Computed properties of K4BaSnSe2Te2 (Pm)

This crystal was modelled from K2PbSeTe (P21/m) by replacing 50% of the Pb by Sn in an ordered pattern, then replacing Pb by Ba.

Method
r2SCAN: meta-GGA DFT (our DFT code), gave the structure
HSE06: hybrid DFT (our DFT code), at the r2SCAN geometry
PBEsol: plane-wave DFT (our DFT code), relaxed for itself

Computing times, on virtual CPUs of a shared AMD EPYC server
Method | k-points | One run
r2SCAN (our DFT code) | 3×6×3 | 2.4 min on 1 CPU
PBEsol (our DFT code) | 3×6×3 | 73 s on 1 CPU
r2SCAN+rVV10+SOC (our DFT code) | 3×6×3 | 88 s on 4 CPUs
mBEEF (VASP) | 3×6×3 | not given
HSE06 (our DFT code) | 2×3×2 | 68 s on 2 CPUs
One run is the wall time to compute the 10-atom cell from scratch, at fixed geometry with those k-points, plus any analysis of its bands, orbitals and charges, which differs between methods.

Spin-orbit coupling is left out of the properties listed below, though the crystal holds Te.

Structure
{"space_group": "Pm (No. 6)", "abc_angstrom": [9.555, 4.782, 10.074], "angles": [90, 103.87, 90], "sites": [["K", "1a", 0.419, 0, 0.1121], ["K", "1b", 0.6307, 0.5, 0.8628], ["K", "1a", 0.891, 0, 0.2923], ["K", "1b", 0.0882, 0.5, 0.7094], ["Se", "1a", 0.3395, 0, 0.7799], ["Se", "1b", 0.6541, 0.5, 0.1844], ["Te", "1a", 0.8098, 0, 0.6643], ["Te", "1b", 0.1977, 0.5, 0.3895], ["Sn", "1a", 0.358, 0, 0.5331], ["Ba", "1b", 0.6121, 0.5, 0.4723]]}

Properties
Property | r2SCAN | HSE06 | PBEsol
Band gap (eV) | 1.35 | 1.64 | 1.16
Formation energy (eV/atom) | −1.201 | n/a | −0.999
Volume per atom (Å³) | 44.69 | n/a | 43.23
Mean static permittivity | 9.2 | n/a | 10.0

In r2SCAN the gap is indirect; the valence edge is mainly Te p; the conduction edge is mainly Sn p. The hybrid revM06 in the program VASP has no result, as it failed a test of convergence.

Stability
At 0 K, r2SCAN finds no imaginary vibration at the zone centre.